Relaxed structures: MoB2

Biaxial strain was applied to MoB2 in the (0001) plane. Positive strain is tensile. The atoms and the rest of the lattice relaxed, so that the only stress is the imposed one.

MoB2 (R-3m), +0.5% biaxial strain in the (0001) plane, relaxed in PBEsol:
{"group": "R-3m", "cell": {"a": 3.015, "c": 20.754}, "sites": [["B", "6c", 0, 0, 0.1819], ["B", "6c", 0, 0, 0.3322], ["Mo", "6c", 0, 0, 0.0754]]}

MoB2 (R-3m), +0.5% biaxial strain in the (0001) plane, relaxed in r2SCAN:
{"group": "R-3m", "cell": {"a": 3.027, "c": 20.834}, "sites": [["B", "6c", 0, 0, 0.1817], ["B", "6c", 0, 0, 0.3322], ["Mo", "6c", 0, 0, 0.0755]]}

MoB2 (R-3m), +1% biaxial strain in the (0001) plane, relaxed in PBEsol:
{"group": "R-3m", "cell": {"a": 3.03, "c": 20.703}, "sites": [["B", "6c", 0, 0, 0.1819], ["B", "6c", 0, 0, 0.3322], ["Mo", "6c", 0, 0, 0.0752]]}

MoB2 (R-3m), +1% biaxial strain in the (0001) plane, relaxed in r2SCAN:
{"group": "R-3m", "cell": {"a": 3.042, "c": 20.782}, "sites": [["B", "6c", 0, 0, 0.1817], ["B", "6c", 0, 0, 0.3322], ["Mo", "6c", 0, 0, 0.0753]]}

MoB2 (R-3m), +1.5% biaxial strain in the (0001) plane, relaxed in PBEsol:
{"group": "R-3m", "cell": {"a": 3.045, "c": 20.651}, "sites": [["B", "6c", 0, 0, 0.182], ["B", "6c", 0, 0, 0.3323], ["Mo", "6c", 0, 0, 0.075]]}

MoB2 (R-3m), +1.5% biaxial strain in the (0001) plane, relaxed in r2SCAN:
{"group": "R-3m", "cell": {"a": 3.057, "c": 20.729}, "sites": [["B", "6c", 0, 0, 0.1818], ["B", "6c", 0, 0, 0.3323], ["Mo", "6c", 0, 0, 0.075]]}

MoB2 (R-3m), +1.5% biaxial strain in the (0001) plane, other dimensions held, relaxed in PBEsol:
{"group": "R-3m", "cell": {"a": 3.045, "c": 20.805}, "sites": [["B", "6c", 0, 0, 0.1819], ["B", "6c", 0, 0, 0.3322], ["Mo", "6c", 0, 0, 0.0752]]}

MoB2 (R-3m), +1.5% biaxial strain in the (0001) plane, other dimensions held, relaxed in r2SCAN:
{"group": "R-3m", "cell": {"a": 3.057, "c": 20.885}, "sites": [["B", "6c", 0, 0, 0.1817], ["B", "6c", 0, 0, 0.3322], ["Mo", "6c", 0, 0, 0.0752]]}
